Orthorhombic Ti2PtPd3 from first principles

Ti2PtPd3 was derived from Nb2PtPd3 (Pmm2) by replacing Nb by Ti.

Method
The geometry is from PBEsol (420 eV cutoff) under symmetry constraints. Values from the machine-learned potential PET-OMAD-S follow a separate relaxation.

Computing times, on virtual CPUs of a shared AMD EPYC server
Method | k-points | One run
PBEsol | 14×10×5 | 53 s on 1 CPU
r2SCAN | 14×10×5 | 96 s on 1 CPU
PET-OMAD-S | n/a | under 1 s on 1 CPU
One run is the wall time to compute the 6-atom cell from scratch, at fixed geometry with those k-points, plus any analysis of its bands, orbitals and charges, which differs between methods.

The plasma energy is the unscreened one, from the bands' slopes on the Fermi surface, which was sampled on a fine grid of its own, and not on the k-mesh. It is not the plasmon's energy, which is shifted by transitions between bands. Among metals that have been measured, Drude fits to optical data mostly come within 10% of such values for simple and noble metals. They are up to about 40% lower for transition metals and their compounds, and lower still for strongly correlated ones. The mean over directions is a root mean square. Spin-orbit coupling can matter with Pt: in tests on metals with 5d elements, it lowered the plasma energy by 5% typically and 17% at most. The resistivity is only the part that phonons cause in a perfect, ordered crystal, by the Boltzmann equation with harmonic phonons and no thermal expansion. In tests, half of 74 compounds measured 1.1 to 2 times r2SCAN's value, or 1.2 to 2.1 times PBEsol's, in part from their defects. A quarter measured more, carbides often several times as much, and a few about a third less than was computed. Spin-orbit coupling is left out, and can matter with Pt: in tests with Ta, W, Re, Ir and Pt, leaving it out put the resistivity 4 to 36% low. The mean over directions is the inverse of the mean conductivity, and is near a polycrystal's value.

Structure
data_Ti2PtPd3
_symmetry_space_group_name_H-M 'Pmm2'
_symmetry_Int_Tables_number 25
_cell_length_a 2.864
_cell_length_b 3.659
_cell_length_c 8.477
_cell_angle_alpha 90
_cell_angle_beta 90
_cell_angle_gamma 90
loop_
_atom_site_label
_atom_site_fract_x
_atom_site_fract_y
_atom_site_fract_z
Ti1 0 0 0.0004
Ti2 0.5 0.5 0.4987
Pd1 0 0 0.3391
Pd2 0 0 0.6591
Pd3 0.5 0.5 0.8336
Pt1 0.5 0.5 0.1578

Properties
Formation energy (eV/atom): PBEsol gives −0.718, PET-OMAD-S gives −0.724
Volume per atom (Å³): PBEsol gives 14.81, PET-OMAD-S gives 14.78
Resistivity from phonons at 300 K (mean over directions), in μΩ cm: PBEsol gives 25.2
Drude plasma energy (mean over directions), in eV: PBEsol gives 4.18

It has no band gap in PBEsol. The hybrid HSE06 in a DFT program has no result, as it relaxes the crystal to another structure. The hybrid HSE12s in a DFT program has no result, as it relaxes the crystal to another structure.

Stability
At 0 K, PBEsol finds no imaginary vibration in a supercell of 180 atoms.